Computed properties of La4Br5Cl (C2/m)

The starting structure is a calculated one from the Alexandria database (agm006108713).

Method
r2SCAN: meta-GGA DFT (our DFT code), gave the structure
PBEsol: plane-wave DFT (our DFT code), relaxed for itself

Computing times, on virtual CPUs of a shared AMD EPYC server
Method | k-points | One run
r2SCAN (our DFT code) | 7×4×7 | 2.2 min on 2 CPUs
r2SCAN (VASP) | 7×4×7 | not given
PBEsol (our DFT code) | 7×4×7 | 91 s on 1 CPU
r2SCAN-L (VASP) | 7×4×7 | not given
TM (VASP) | 7×4×7 | not given
HSE06 (our DFT code) | 4×2×4 | 71 s on 2 CPUs
One run is the wall time to compute the 10-atom cell from scratch, at fixed geometry with those k-points, plus any analysis of its bands, orbitals and charges, which differs between methods.

The formation energy's elemental references include the Br2 molecule. The density of states is a broadened average over interpolated bands, and can be 20% or more from the value at the Fermi level itself.

Properties
Property | r2SCAN | PBEsol
Formation energy (eV/atom) | −2.001 | −1.835
Volume per atom (Å³) | 31.82 | 30.01
Bulk modulus (GPa) | n/a | 27
Density of states at E_F (states/eV per atom) | 0.42 | 0.47
Highest phonon at Γ (cm⁻¹) | n/a | 310

It has no band gap in r2SCAN, and the states at the Fermi level are mainly La d and La f. The machine-learned potential PET-OMAD-S has no result, as it relaxes the parent to another structure.

Stability
At 0 K, PBEsol finds no imaginary vibration at the zone centre.

Structure
The crystal is monoclinic (C2/m). Its primitive cell in extended XYZ format, in Å:
10
Lattice="0 4.0717 0 -2.2832 0 8.3615 9.3501 -2.0359 -0.0105" pbc="T T T"
Cl -1.142 0 4.181
Br 0 0 0
Br 4.546 0 5.723
Br 2.521 2.036 2.628
Br 5.915 0 1.284
Br 1.151 2.036 7.067
La 1.58 0 4.812
La 5.487 2.036 3.539
La 7.64 0 6.045
La -0.573 2.036 2.306